Relaxed structures: Sr3In2As4

In Sr3In2As4, a fraction x of the Sr atoms was replaced by Ca. Every composition used one cell of 9 atoms with 3 of these sites, and the atoms and the lattice relaxed.

Sr3In2As4 (C2/m), relaxed in HSE06 (VASP):
{"group": "C2/m", "cell": {"a": 14.773, "b": 4.377, "c": 11.323, "beta": 130.54}, "sites": [["As", "4i", 0.0931, 0, 0.3592], ["As", "4i", 0.1949, 0.5, 0.1117], ["In", "4i", 0.2008, 0.5, 0.3452], ["Sr", "2a", 0, 0, 0], ["Sr", "4i", 0.1197, 0.5, 0.7885]]}

Sr2CaIn2As4 (C2/m), relaxed in HSE06 (VASP):
{"group": "C2/m", "cell": {"a": 14.529, "b": 4.311, "c": 11.086, "beta": 129.93}, "sites": [["As", "4i", 0.0898, 0, 0.366], ["As", "4i", 0.1818, 0.5, 0.0995], ["Ca", "2a", 0, 0, 0], ["In", "4i", 0.1935, 0.5, 0.3418], ["Sr", "4i", 0.1252, 0.5, 0.7843]]}

Sr2CaIn2As4 (C2/m), relaxed in PBEsol (VASP):
{"group": "C2/m", "cell": {"a": 14.118, "b": 4.25, "c": 10.252, "beta": 126.86}, "sites": [["As", "4i", 0.0872, 0, 0.3939], ["As", "4i", 0.1736, 0.5, 0.082], ["Ca", "2a", 0, 0, 0], ["In", "4i", 0.1789, 0.5, 0.3372], ["Sr", "4i", 0.1316, 0.5, 0.7574]]}

Sr2CaIn2As4 (C2/m), relaxed in r2SCAN (VASP):
{"group": "C2/m", "cell": {"a": 14.473, "b": 4.314, "c": 10.903, "beta": 129.17}, "sites": [["As", "4i", 0.0886, 0, 0.3712], ["As", "4i", 0.1796, 0.5, 0.0958], ["Ca", "2a", 0, 0, 0], ["In", "4i", 0.1904, 0.5, 0.3409], ["Sr", "4i", 0.1262, 0.5, 0.7781]]}

SrCa2In2As4 (C2/m), relaxed in PBEsol (VASP):
{"group": "C2/m", "cell": {"a": 14.235, "b": 4.257, "c": 10.887, "beta": 129.26}, "sites": [["As", "4i", 0.0906, 0.5, 0.8868], ["As", "4i", 0.2338, 0.5, 0.6492], ["Ca", "4i", 0.1774, 0, 0.7979], ["In", "4i", 0.141, 0.5, 0.3451], ["Sr", "2a", 0, 0, 0]]}

Ca3In2As4 (C2/m), relaxed in PBEsol (VASP):
{"group": "C2/m", "cell": {"a": 14.033, "b": 4.198, "c": 10.763, "beta": 129.32}, "sites": [["As", "4i", 0.0885, 0.5, 0.8977], ["As", "4i", 0.2266, 0.5, 0.6461], ["Ca", "2a", 0, 0, 0], ["Ca", "4i", 0.1703, 0, 0.796], ["In", "4i", 0.1441, 0.5, 0.3423]]}

Ca3In2As4 (C2/m), relaxed in r2SCAN (VASP):
{"group": "C2/m", "cell": {"a": 14.209, "b": 4.23, "c": 10.854, "beta": 129.09}, "sites": [["As", "4i", 0.0861, 0.5, 0.893], ["As", "4i", 0.2316, 0.5, 0.6488], ["Ca", "2a", 0, 0, 0], ["Ca", "4i", 0.1742, 0, 0.7992], ["In", "4i", 0.1429, 0.5, 0.3445]]}
